Crystal record: Tl3InCu2Cl4Br4 (Amm2)

Tl3InCu2Cl4Br4 was derived from Tl2CuCl2Br2 (I4/mmm) by replacing 25% of the Tl by In in an ordered pattern.

PBEsol: plane-wave DFT (GPAW), gave the structure
PET-OMAD-S: machine-learned potential, relaxed for itself

Computing times, on virtual CPUs of a shared Intel Xeon server
Method | k-points | One run
PBEsol (GPAW) | 5×5×5 | 2.9 min on 6 CPUs
r2SCAN (VASP) | 5×5×5 | not given
OFR2 (VASP) | 5×5×5 | not given
PET-OMAD-S | n/a | under 1 s on 1 CPU
One run is the wall time to compute the 14-atom cell from scratch, at fixed geometry with those k-points, plus any analysis of its bands, orbitals and charges, which differs between methods.

A machine-learned potential finds that this structure, once disturbed, distorts and gains at least 43 meV per atom. The formation energy's elemental references include the Br2 molecule. The density of states is a broadened average over interpolated bands, and can be 20% or more from the value at the Fermi level itself.

The crystal is orthorhombic (Amm2). Its primitive cell in POSCAR format:
Tl3InCu2Cl4Br4
1.0
-6.6975 0 0
0 0 6.7082
3.3488 7.9657 0
Cl Cu Br In Tl
4 2 4 1 3
Direct
0.25 0.7456 0.9979
0.7479 0.2544 0.9979
0.7479 0.7456 0.9979
0.25 0.2544 0.9979
0.0006 0 0.0013
0.5006 0.5 0.0011
0.6716 0.5 0.3432
0.1602 0 0.3203
0.3351 0.5 0.6702
0.8402 0 0.6804
0.8594 0.5 0.7187
0.3603 0 0.7206
0.1381 0.5 0.2762
0.6382 0 0.2764

Formation energy (eV/atom): PBEsol gives −0.742, PET-OMAD-S gives −0.734
Volume per atom (Å³): PBEsol gives 25.56, PET-OMAD-S gives 25.59
Density of states within 0.4 eV of E_F (states/eV per atom): PBEsol gives 0.41

It has no band gap in PBEsol, and the states at the Fermi level are mainly Cu d and Br p.

At 0 K, PET-OMAD-S finds a vibration that is very soft or unstable.